Relaxed structures: Pt2Au

The outermost plane of Pt on both faces of a (0001) film of Pt2Au was replaced by Ni, Pd or Ir. The film has 6 atoms in its cell. They relaxed, at the in-plane lattice that an earlier step gave it.

A (0001) film of Pt2Au, about 14 Å thick ({111} on the underlying cubic axes), relaxed in PBEsol (our DFT code):
6
Lattice="2.7851 0 0 -1.3926 2.412 0 0 0 24.6362" pbc="T T F"
Pt 0 1.608 6.49
Au 0 0 8.834
Pt 1.393 0.804 11.186
Pt 0 1.608 13.451
Au 0 0 15.802
Pt 1.393 0.804 18.146

A (0001) film of Pt2Au, about 14 Å thick ({111} on the underlying cubic axes), relaxed in LDA (Quantum ESPRESSO):
6
Lattice="2.7851 0 0 -1.3926 2.412 0 0 0 24.6362" pbc="T T F"
Pt 0 1.608 6.583
Au 0 0 8.891
Pt 1.393 0.804 11.202
Pt 0 1.608 13.434
Au 0 0 15.745
Pt 1.393 0.804 18.053

A (0001) film of Pt2Au, about 14 Å thick ({111} on the underlying cubic axes), relaxed in r2SCAN (our DFT code):
6
Lattice="2.7851 0 0 -1.3926 2.412 0 0 0 24.6362" pbc="T T F"
Pt 0 1.608 6.39
Au 0 0 8.775
Pt 1.393 0.804 11.167
Pt 0 1.608 13.469
Au 0 0 15.862
Pt 1.393 0.804 18.246

A (0001) film of Pt2Au, about 14 Å thick ({111} on the underlying cubic axes), with Ni for the outermost Pt, spin-polarized, relaxed in PBEsol (our DFT code):
6
Lattice="2.7851 0 0 -1.3926 2.412 0 0 0 24.6418" pbc="T T F"
Ni 0 1.608 6.756
Au 0 0 8.821
Pt 1.393 0.804 11.18
Pt 0 1.608 13.462
Au 0 0 15.821
Ni 1.393 0.804 17.886

A (0001) film of Pt2Au, about 14 Å thick ({111} on the underlying cubic axes), with Ni for the outermost Pt, spin-polarized, relaxed in LDA (Quantum ESPRESSO) (doubtful):
6
Lattice="2.7851 0 0 -1.3926 2.412 0 0 0 24.6418" pbc="T T F"
Ni 0 1.608 6.859
Au 0 0 8.876
Pt 1.393 0.804 11.196
Pt 0 1.608 13.446
Au 0 0 15.766
Ni 1.393 0.804 17.783

A (0001) film of Pt2Au, about 14 Å thick ({111} on the underlying cubic axes), with Pd for the outermost Pt, relaxed in PBEsol (our DFT code):
6
Lattice="2.7851 0 0 -1.3926 2.412 0 0 0 24.6418" pbc="T T F"
Pd 0 1.608 6.531
Au 0 0 8.827
Pt 1.393 0.804 11.185
Pt 0 1.608 13.457
Au 0 0 15.815
Pd 1.393 0.804 18.111

A (0001) film of Pt2Au, about 14 Å thick ({111} on the underlying cubic axes), with Pd for the outermost Pt, relaxed in LDA (Quantum ESPRESSO):
6
Lattice="2.7851 0 0 -1.3926 2.412 0 0 0 24.6418" pbc="T T F"
Pd 0 1.608 6.623
Au 0 0 8.883
Pt 1.393 0.804 11.201
Pt 0 1.608 13.44
Au 0 0 15.759
Pd 1.393 0.804 18.018

A (0001) film of Pt2Au, about 14 Å thick ({111} on the underlying cubic axes), with Pd for the outermost Pt, relaxed in r2SCAN (our DFT code):
6
Lattice="2.7851 0 0 -1.3926 2.412 0 0 0 24.6418" pbc="T T F"
Pd 0 1.608 6.429
Au 0 0 8.762
Pt 1.393 0.804 11.166
Pt 0 1.608 13.475
Au 0 0 15.879
Pd 1.393 0.804 18.213

A (0001) film of Pt2Au, about 14 Å thick ({111} on the underlying cubic axes), with Ir for the outermost Pt, relaxed in PBEsol (our DFT code):
6
Lattice="2.7851 0 0 -1.3926 2.412 0 0 0 24.6418" pbc="T T F"
Ir 0 1.608 6.539
Au 0 0 8.842
Pt 1.393 0.804 11.186
Pt 0 1.608 13.456
Au 0 0 15.8
Ir 1.393 0.804 18.103

A (0001) film of Pt2Au, about 14 Å thick ({111} on the underlying cubic axes), with Ir for the outermost Pt, relaxed in LDA (Quantum ESPRESSO):
6
Lattice="2.7851 0 0 -1.3926 2.412 0 0 0 24.6418" pbc="T T F"
Ir 0 1.608 6.631
Au 0 0 8.9
Pt 1.393 0.804 11.203
Pt 0 1.608 13.439
Au 0 0 15.742
Ir 1.393 0.804 18.011

A (0001) film of Pt2Au, about 14 Å thick ({111} on the underlying cubic axes), with Ir for the outermost Pt, relaxed in r2SCAN (our DFT code):
6
Lattice="2.7851 0 0 -1.3926 2.412 0 0 0 24.6418" pbc="T T F"
Ir 0 1.608 6.446
Au 0 0 8.784
Pt 1.393 0.804 11.17
Pt 0 1.608 13.472
Au 0 0 15.858
Ir 1.393 0.804 18.196
